BaEuZn4Si3Ge (Cm)

This crystal was modelled from EuZn2Si2 (I4/mmm) by replacing 25% of the Si by Ge in an ordered pattern, then making a 2 + 2 superlattice of Eu and Ba (100) planes ({110} on the underlying tetragonal axes).

We optimised the atoms and lattice with plane-wave PBEsol, keeping the symmetry. For comparison we relaxed it with the hybrid HSE06.

Computing times, on virtual CPUs of a shared AMD EPYC server
Method | k-points | One run
PBEsol | 6×6×3 | 4.3 min on 2 CPUs
r2SCAN | 6×6×3 | 3.6 min on 2 CPUs
HSE06 | 6×6×3 | 4.1 min on 16 CPUs
One run is the wall time to compute the 20-atom cell from scratch, at fixed geometry with those k-points, plus any analysis of its bands, orbitals and charges, which differs between methods.

PBEsol: Without U the 4f levels lie too near the Fermi level. HSE06: An open 4f shell can settle in one of several states, which need not be the lowest. HSE06 tends to make a metal's bands too wide and its moments too large, so a GGA is often nearer to measurement. Bulk BaEuZn4Si3Ge (2 + 2 superlattice) was computed with parallel spins. At its relaxed geometry under PBEsol, one antiparallel start ends within 15 meV per magnetic atom, so the true order is left open.

The crystal is monoclinic (Cm). Its primitive cell in extended XYZ format, in Å:
20
Lattice="6.1407 0 0 -3.0703 5.0611 0.0011 0 0.0025 12.1929" pbc="T T T"
Ge 0 3.832 12.12
Ge 0 3.865 6.172
Si 3.07 3.865 3.13
Si 3.07 3.913 9.075
Si 0 1.228 3.124
Si 0 1.203 9.068
Si 3.07 1.259 12.116
Si 3.07 1.213 6.164
Zn 4.57 2.519 1.555
Zn 4.565 2.519 7.649
Zn 1.565 2.516 4.65
Zn 1.571 2.522 10.533
Zn 1.57 2.519 1.555
Zn 1.576 2.519 7.649
Zn 4.576 2.516 4.65
Zn 4.57 2.522 10.533
Ba 0 0.023 12.181
Ba 0 5.036 3.061
Eu 0 0.021 6.113
Eu 0 5.031 9.129

Formation energy (eV/atom): PBEsol gives −0.394, HSE06 gives −0.356
Spin moment per atom (μB): PBEsol gives 0.69, HSE06 gives 0.70
Volume per atom (Å³): PBEsol gives 18.95, HSE06 gives 20.04

It has no band gap in PBEsol. It has none in HSE06 either.

At 0 K, the machine-learned potential MACE-MPA-0 finds no imaginary vibration in a supercell of 80 atoms.